Relaxed structures: NbMo3S7Se

In NbMo3S7Se, one Mo atom in 6 (next to 6 S) was replaced by Cr or Bi. All runs used one cell of 24 atoms, in which the atoms and the lattice relaxed.

Cr substituting for Mo (next to 6 S) in NbMo3S7Se (Pm), 1 in 6, spin-polarized, relaxed in r2SCAN+D3(BJ):
24
Lattice="0 -6.4595 0 -5.5765 -3.2298 0.007 0.0153 -3.2298 -12.2974" pbc="T T T"
S -4.627 -11.303 -10.811
S -1.843 -9.689 -10.78
S -4.627 -8.076 -10.811
S -1.843 -6.46 -10.784
Mo -3.714 -9.689 -9.269
Mo -0.895 -8.074 -9.274
Mo -3.715 -6.46 -9.272
Mo -0.895 -4.845 -9.274
S -4.626 -8.073 -7.736
S -4.626 -4.846 -7.736
Se -1.838 -6.46 -7.582
Se -1.836 -3.23 -7.578
S -3.701 -9.689 -4.616
S -0.977 -8.041 -4.562
S -3.66 -6.46 -4.598
S -0.977 -4.878 -4.562
Cr -1.884 -6.46 -3.051
Nb -4.643 -8.061 -3.044
Nb -4.643 -4.858 -3.044
Mo -1.868 -3.23 -3.049
S -3.653 -6.46 -1.498
S -0.975 -4.878 -1.537
S -3.693 -3.23 -1.48
S -0.975 -1.581 -1.537

Cr substituting for Mo (next to 6 S) in NbMo3S7Se (Pm), 1 in 6, spin-polarized, relaxed in rVV10:
24
Lattice="0 -6.5391 0 -5.6526 -3.2696 0.0103 0.0228 -3.2696 -12.3509" pbc="T T T"
S -4.686 -11.442 -10.872
S -4.686 -8.175 -10.872
S -1.864 -9.809 -10.841
S -1.863 -6.539 -10.846
Mo -3.76 -9.809 -9.307
Mo -0.901 -8.174 -9.315
Mo -3.76 -6.539 -9.311
Mo -0.901 -4.904 -9.315
S -4.683 -8.173 -7.751
S -4.683 -4.905 -7.751
Se -1.857 -6.539 -7.585
Se -1.854 -3.27 -7.58
S -3.753 -9.809 -4.652
S -0.994 -8.128 -4.579
S -3.701 -6.539 -4.63
S -0.994 -4.95 -4.579
Nb -4.686 -8.161 -3.057
Cr -1.926 -6.539 -3.065
Nb -4.686 -4.917 -3.057
Mo -1.904 -3.27 -3.062
S -3.691 -6.539 -1.494
S -0.99 -4.951 -1.548
S -3.744 -3.27 -1.47
S -0.99 -1.588 -1.548

Bi substituting for Mo (next to 6 S) in NbMo3S7Se (Pm), 1 in 6, relaxed in r2SCAN+D3(BJ):
24
Lattice="0 -6.6549 0 -5.7272 -3.3275 -0.0037 -0.0081 -3.3275 -12.3296" pbc="T T T"
S -4.773 -11.651 -10.815
S -1.914 -9.982 -10.782
S -4.773 -8.314 -10.815
S -1.918 -6.655 -10.774
Mo -3.846 -9.982 -9.303
Mo -0.94 -8.319 -9.296
Mo -3.845 -6.655 -9.292
Mo -0.94 -4.991 -9.296
S -4.779 -8.322 -7.791
S -4.779 -4.988 -7.791
Se -1.912 -6.655 -7.629
Se -1.918 -3.327 -7.638
S -3.985 -6.655 -4.725
S -0.889 -4.829 -4.683
S -0.889 -1.825 -4.683
S -3.782 -9.982 -4.577
Nb -4.813 -8.25 -3.065
Bi -1.93 -6.655 -3.058
Nb -4.813 -5.06 -3.065
Mo -1.838 -3.327 -3.067
S -3.781 -3.327 -1.558
S -3.985 -6.655 -1.408
S -0.893 -4.826 -1.444
S -0.893 -1.829 -1.444

Bi substituting for Mo (next to 6 S) in NbMo3S7Se (Pm), 1 in 6, relaxed in rVV10:
24
Lattice="0 -6.757 0 -5.8173 -3.3785 -0.0062 -0.0135 -3.3785 -12.3868" pbc="T T T"
S -4.852 -11.831 -10.883
S -4.852 -8.439 -10.883
S -1.949 -10.135 -10.848
S -1.955 -6.757 -10.836
Mo -3.913 -10.135 -9.352
Mo -0.959 -8.446 -9.343
Mo -3.912 -6.757 -9.336
Mo -0.959 -5.068 -9.343
S -4.861 -8.451 -7.817
S -4.861 -5.063 -7.817
Se -1.956 -3.378 -7.653
Se -1.948 -6.757 -7.64
S -4.053 -6.757 -4.765
S -0.896 -4.898 -4.723
S -0.896 -1.859 -4.723
S -3.842 -10.135 -4.615
Nb -4.886 -8.38 -3.083
Bi -1.96 -6.757 -3.069
Nb -4.886 -5.134 -3.083
Mo -1.872 -3.378 -3.082
S -3.842 -3.378 -1.554
S -4.056 -6.757 -1.401
S -0.901 -4.892 -1.433
S -0.901 -1.865 -1.433
